Crystal record: Sc4GaB2N7 (Cm)

This crystal was derived from Sc4InAl2N7 (Cm; itself made from ScN by substitution) by replacing Al by B, then replacing In by Ga.

PBE: plane-wave DFT (VASP), gave the structure
PET-OMat-S: machine-learned potential, relaxed for itself

Computing times, on virtual CPUs of a shared server
Method | k-points | One run
PBE (VASP) | 9×9×3 | 2.5 min on 6 CPUs
PET-OMat-S | n/a | under 1 s on 1 CPU
One run is the wall time to compute the 14-atom cell from scratch, at fixed geometry with those k-points, plus any analysis of its bands, orbitals and charges, which differs between methods.

The crystal is monoclinic (Cm). Its primitive cell in POSCAR format:
Sc4GaB2N7
1.0
0.6461 -2.8813 0
6.6461 3.0035 -0.5578
-2.6344 -0.5908 7.9696
N B Sc Ga
7 2 4 1
Direct
0.1418 0.2837 0.8724
0.7935 0.587 0.074
0.5568 0.1136 0.1778
0.2825 0.5651 0.3111
0.0104 0.0207 0.4617
0.7056 0.4111 0.5772
0.4313 0.8626 0.7875
0.7812 0.5624 0.2407
0.2405 0.481 0.9936
0.0288 0.0576 0.9799
0.4435 0.887 0.284
0.1511 0.3022 0.3846
0.589 0.178 0.6675
0.844 0.6879 0.6879

Ga has 3 N at 1.83 to 1.90 Å; B has 3 N at 1.38 to 1.68 Å.

Band gap (eV): PBE gives 1.05
Formation energy (eV/atom): PBE gives −1.049, PET-OMat-S gives −1.098
Volume per atom (Å³): PBE gives 11.69, PET-OMat-S gives 11.68
Bulk modulus (GPa): PET-OMat-S gives 118

In PBE the gap is nearly direct; the valence edge is mainly N p; the conduction edge is mainly Sc d.

At 0 K, PET-OMat-S finds no imaginary vibration in a supercell of 56 atoms.